Relaxed structures: CsScMo2O8

A uniaxial stress strained CsScMo2O8 along [1-100]. Positive strain is tensile. Indices refer to the conventional cell of the ordered crystal (P-3m1). The atoms and the rest of the lattice relaxed, so that the only stress is the imposed one.

CsScMo2O8 (P-3m1), -1% uniaxial strain along [1-100], relaxed in PBE:
{"group": "C2/m", "cell": {"a": 10.084, "b": 5.903, "c": 8.426, "beta": 90.12}, "sites": [["Cs", "2c", 0, 0, 0.5], ["Mo", "4i", 0.1648, 0.5, 0.2152], ["O", "4i", 0.167, 0.5, 0.4211], ["O", "4i", 0.1678, 0, 0.8534], ["O", "8j", 0.0808, 0.2498, 0.1498], ["Sc", "2a", 0, 0, 0]]}

CsScMo2O8 (P-3m1), -0.5% uniaxial strain along [1-100], relaxed in PBE:
{"group": "C2/m", "cell": {"a": 10.135, "b": 5.892, "c": 8.412, "beta": 90.06}, "sites": [["Cs", "2c", 0, 0, 0.5], ["Mo", "4i", 0.1657, 0.5, 0.215], ["O", "4i", 0.1668, 0.5, 0.4213], ["O", "4i", 0.167, 0, 0.8524], ["O", "8j", 0.082, 0.2497, 0.1491], ["Sc", "2a", 0, 0, 0]]}

CsScMo2O8 (P-3m1), +0.5% uniaxial strain along [1-100], relaxed in PBE:
{"group": "C2/m", "cell": {"a": 10.237, "b": 5.87, "c": 8.383, "beta": 90.07}, "sites": [["Cs", "2c", 0, 0, 0.5], ["Mo", "4i", 0.1674, 0.5, 0.7854], ["O", "4i", 0.1661, 0, 0.149], ["O", "4i", 0.1666, 0.5, 0.5785], ["O", "8j", 0.0841, 0.2495, 0.852], ["Sc", "2a", 0, 0, 0]]}

CsScMo2O8 (P-3m1), +1% uniaxial strain along [1-100], relaxed in PBE:
{"group": "C2/m", "cell": {"a": 10.288, "b": 5.859, "c": 8.369, "beta": 90.13}, "sites": [["Cs", "2c", 0, 0, 0.5], ["Mo", "4i", 0.1682, 0.5, 0.7856], ["O", "4i", 0.1656, 0, 0.1496], ["O", "4i", 0.1665, 0.5, 0.5784], ["O", "8j", 0.0851, 0.2494, 0.8526], ["Sc", "2a", 0, 0, 0]]}

CsScMo2O8 (P-3m1), +1% uniaxial strain along [1-100], other dimensions held, relaxed in PBE:
{"group": "C2/m", "cell": {"a": 10.288, "b": 5.881, "c": 8.397, "beta": 90.0}, "sites": [["Cs", "2c", 0, 0, 0.5], ["Mo", "4i", 0.168, 0.5, 0.2131], ["O", "4i", 0.166, 0, 0.8517], ["O", "4i", 0.167, 0.5, 0.4196], ["O", "8j", 0.0849, 0.2499, 0.1467], ["Sc", "2a", 0, 0, 0]]}
